Orthorhombic NdMn2B2 from first principles

The starting structure is that of GdIr2B2 (Fddd), with Gd replaced by Nd, and Ir replaced by Mn.

Method
VASP relaxed the atoms and the lattice in PBE, with PBE PAW potentials (B, Mn_pv, Nd_3), a 520 eV cutoff, Gaussian smearing of 0.1 eV and 6×6×6 k-points along the computed cell's own vectors. The spins are collinear and spin–orbit coupling is left out, so no moment has an orbital part. An atom's moment is the part within a sphere round it, so the atoms' moments needn't add up to the cell's. In a test, such moments on V to Ni lay typically 0.2 to 0.4 μB from measured ordered moments. In a test, a search of spin orders like the one below ended with antiparallel spins for three in four known antiferromagnets, and with parallel ones for seven in eight ferromagnets.

Computing times, on virtual CPUs of a shared Intel Xeon server
Method | k-points | Work | Runs | Total CPU time
PBE (VASP) | 6×6×6 | 1 cell of 10 atoms, relaxed | 6 | 2.4 h
A total includes any relaxation, mostly from another method's geometry, and further runs for band edges, spin states, other properties or references, whose cells and meshes can differ.

The 4f electrons of Nd are frozen in the core, as in Nd³⁺, so no computed moment includes theirs. By Hund's rules the free ion has 3.27 μB, from spin and orbit together, and a crystal's field can lower that. The PBE formation energy is against the pure elements, each relaxed by the same method, and has no fitted corrections. In a test on known compounds, such values lay typically 0.05 eV per atom from measured enthalpies, and over 0.18 in one case of ten. It doesn't show whether the crystal is stable against other compounds.

Results
Property | Method and value
Net spin moment of the 10-atom cell, without the 4f electrons of Nd | PBE gives 5.44 μB
Formation energy | PBE gives −0.218 eV/atom
Volume | PBE gives 13.52 Å³ per atom

In PBE the state given has parallel spins, and no gap or one of under 0.1 eV. Its spins started with sizes of 4 μB on Mn. The crystal was first relaxed from a start with parallel spins, and two other patterns of signs were then tried at that geometry. The first state is the one given. The nearest other had antiparallel spins that cancel, and lay 46 meV per atom of Mn above it. An order that wasn't tried may lie lower. The relaxation kept the symmetry of the atoms and their starting spins. Any distortions of under 0.02 Å were then averaged out.

Structure
The crystal is orthorhombic, Fddd (No. 70, origin choice 1), with a = 6.196 Å, b = 9.061 Å, c = 9.634 Å. These and the sites are of the conventional cell, and the computed one has 10 atoms.

Element | Site | Position | Spin moment in PBE, without the 4f electrons of Nd (μB)
B | 16f | 0, 0.1872, 0 | −0.11
Mn | 16g | 0, 0, 0.1273 | 1.48
Nd | 8b | 0, 0, 1/2 | −0.04